Relaxed structures: V

Films of V with (110) faces were cut to different thicknesses. Each has the bulk's composition, and bare surfaces. The in-plane lattice was held at the bulk's, and all atoms relaxed.

The (110) surface of V (Im-3m), 6.4 Å film, relaxed in PBE (VASP):
3
Lattice="2.5966 0 0 -0.8655 2.4481 0 0 0 17.2479" pbc="T T F"
V 0.866 1.224 6.588
V 0 0 8.624
V 0.866 1.224 10.66

The (110) surface of V (Im-3m), 8.5 Å film, relaxed in PBE (VASP):
4
Lattice="2.5966 0 0 -0.8655 2.4481 0 0 0 19.3719" pbc="T T F"
V 0.866 1.224 6.64
V 0 0 8.625
V 0.866 1.224 10.747
V 0 0 12.731

The (110) surface of V (Im-3m), 10.6 Å film, relaxed in PBE (VASP):
5
Lattice="2.5966 0 0 -0.8655 2.4481 0 0 0 21.4958" pbc="T T F"
V 0.866 1.224 6.638
V 0 0 8.639
V 0.866 1.224 10.748
V 0 0 12.857
V 0.866 1.224 14.858

The (110) surface of V (Im-3m), 12.7 Å film, relaxed in PBE (VASP):
6
Lattice="2.5966 0 0 -0.8655 2.4481 0 0 0 23.6198" pbc="T T F"
V 0.866 1.224 6.637
V 0 0 8.637
V 0.866 1.224 10.757
V 0 0 12.862
V 0.866 1.224 14.983
V 0 0 16.983
